Relaxed structures: MoSn3S8

In MoSn3S8, one S atom in 16 (next to 3 Sn) was replaced by P or Sb. All runs used one cell of 24 atoms, in which the atoms and the lattice relaxed.

P substituting for S (next to 3 Sn) in MoSn3S8 (R-3m), 1 in 16, relaxed in PBE (VASP):
{"group": "R3m", "cell": {"a": 7.492, "c": 35.65}, "sites": [["Mo", "3a", 0, 0, 0.5018], ["Mo", "3a", 0, 0, 0.9968], ["P", "3a", 0, 0, 0.6283], ["S", "3a", 0, 0, 0.1239], ["S", "3a", 0, 0, 0.3744], ["S", "3a", 0, 0, 0.8776], ["S", "9b", 0.0209, 0.5105, 0.6295], ["S", "9b", 0.0262, 0.5131, 0.1263], ["S", "9b", 0.1786, 0.3572, 0.2038], ["S", "9b", 0.1801, 0.3601, 0.7058], ["Sn", "9b", 0.0059, 0.5029, 0.2508], ["Sn", "9b", 0.1673, 0.3347, 0.0828]]}

Sb substituting for S (next to 3 Sn) in MoSn3S8 (R-3m), 1 in 16, relaxed in PBE (VASP):
{"group": "R3m", "cell": {"a": 7.502, "c": 37.49}, "sites": [["Mo", "3a", 0, 0, 0.0081], ["Mo", "3a", 0, 0, 0.5], ["S", "3a", 0, 0, 0.1278], ["S", "3a", 0, 0, 0.6251], ["S", "3a", 0, 0, 0.8802], ["S", "9b", 0.0295, 0.5148, 0.6283], ["S", "9b", 0.0304, 0.5152, 0.1324], ["S", "9b", 0.1779, 0.3559, 0.2076], ["S", "9b", 0.1826, 0.3652, 0.7063], ["Sb", "3a", 0, 0, 0.3229], ["Sn", "9b", 0.0066, 0.5033, 0.7556], ["Sn", "9b", 0.0156, 0.5078, 0.2483]]}
